Relaxed structures: InSb3S6

One point defect at a time was put into InSb3S6: S vacancy (site 1 of 6); S vacancy (site 2 of 6); S-on-Sb antisite (site 2 of 3). The perfect cell has 30 atoms. Its lattice was held, and the atoms relaxed.

InSb3S6 (Cm), relaxed in PBE+D3(BJ) (VASP):
{"group": "Cm", "cell": {"a": 6.699, "b": 3.868, "c": 18.073, "beta": 97.1}, "sites": [["In", "2a", 0.2001, 0, 0.6005], ["S", "2a", 0.0019, 0.5, 0.5046], ["S", "2a", 0.1062, 0.5, 0.8186], ["S", "2a", 0.1089, 0, 0.3252], ["S", "2a", 0.3893, 0.5, 0.6681], ["S", "2a", 0.393, 0, 0.1803], ["S", "2a", 0.4998, 0.5, 0.9998], ["Sb", "2a", 0.1994, 0.5, 0.0993], ["Sb", "2a", 0.2996, 0, 0.8988], ["Sb", "2a", 0.3019, 0.5, 0.4047]]}

A neutral S vacancy (site 1 of 6) in InSb3S6 (Cm), 30-atom cell, relaxed in PBE+D3(BJ) (VASP):
29
Lattice="-5.8019 -3.3497 0 5.8019 -3.3497 0 1.934 1.1166 17.9341" pbc="T T T"
Sb 0.006 -2.23 1.628
Sb 1.933 -5.581 1.751
Sb 3.869 -2.235 1.751
S 0.002 -4.539 3.158
S 3.806 -4.429 3.158
S 1.991 -1.084 3.157
S -1.934 -3.35 5.868
S 1.926 -3.337 5.868
S 0.007 -0.013 5.868
Sb -3.869 -2.242 7.295
Sb 0.006 -2.23 7.303
Sb 3.859 -2.23 7.295
S 0 -4.472 9.108
S 3.863 -4.464 9.108
S 1.939 -1.114 9.078
In 1.934 -3.364 10.823
In -1.929 -3.347 10.82
In 5.79 -3.342 10.823
S -3.869 -2.253 12.044
S 0.013 -2.225 12.035
S 3.85 -2.225 12.044
S 0.002 -4.461 14.767
S -1.929 -1.118 14.767
Sb -2.048 -3.416 16.042
Sb 1.932 -3.201 16.041
Sb 0.128 -0.075 16.041
S 0.035 -2.213 17.856
S 3.831 -2.213 17.868
S 1.933 1.075 17.868

A neutral S vacancy (site 2 of 6) in InSb3S6 (Cm), 30-atom cell, relaxed in PBE+D3(BJ) (VASP):
29
Lattice="-5.8019 -3.3497 0 5.8019 -3.3497 0 1.934 1.1166 17.9341" pbc="T T T"
S 1.934 -3.351 0.016
S 5.801 -3.349 0.016
S -1.937 -3.351 0.109
Sb -3.85 -2.245 1.846
Sb -0.021 -2.246 1.846
Sb 3.867 -2.212 1.846
S -0.046 -4.437 3.304
S -1.932 -1.171 3.304
S 1.977 -1.092 3.303
S 1.941 -3.35 5.893
S 5.805 -3.344 5.893
Sb -3.743 -2.305 7.157
Sb -0.136 -2.312 7.151
Sb 3.868 -2.089 7.157
S 0.021 -4.457 8.962
S 3.886 -4.453 8.962
S 1.927 -1.121 8.967
In -1.932 -3.349 10.625
In 1.928 -3.346 10.752
In 0.001 -0.007 10.752
S -3.851 -2.242 11.924
S -0.019 -2.244 11.941
S 3.869 -2.214 11.924
S -0.001 -4.492 14.716
S 3.845 -4.454 14.716
S 1.951 -1.107 14.714
Sb -1.958 -3.364 16.162
Sb 1.952 -3.363 16.161
Sb 5.799 -3.328 16.161

A neutral S-on-Sb antisite (site 2 of 3) in InSb3S6 (Cm), 30-atom cell, relaxed in PBE+D3(BJ) (VASP):
30
Lattice="-5.8019 -3.3497 0 5.8019 -3.3497 0 1.934 1.1166 17.9341" pbc="T T T"
S 1.924 -3.321 0.043
S 0.02 -0.023 0.043
Sb 0.104 -2.173 1.748
Sb 1.925 -5.537 1.792
Sb 3.904 -2.264 1.792
S 0.046 -4.511 3.219
S 3.852 -4.404 3.219
S 1.98 -1.09 3.242
S 1.875 -3.35 5.847
S -1.925 -3.344 5.841
S -0.03 -0.051 5.847
Sb 1.901 -5.599 7.274
Sb -0.033 -2.252 7.261
Sb 3.838 -2.254 7.274
S -0.031 -4.532 9.064
S 3.796 -4.461 9.064
S 1.949 -1.108 9.076
In -2.013 -3.395 10.806
In 1.914 -3.393 10.773
In 5.755 -3.346 10.773
S -0.044 -2.259 11.916
S 1.874 -5.601 12.043
S 3.822 -2.276 12.043
S -0.142 -4.212 14.695
S -1.785 -1.367 14.695
S 1.726 -1.237 14.699
S -1.654 -3.188 15.597
Sb 1.938 -3.209 16.253
Sb 0.124 -0.067 16.253
S 0.137 -2.154 17.854
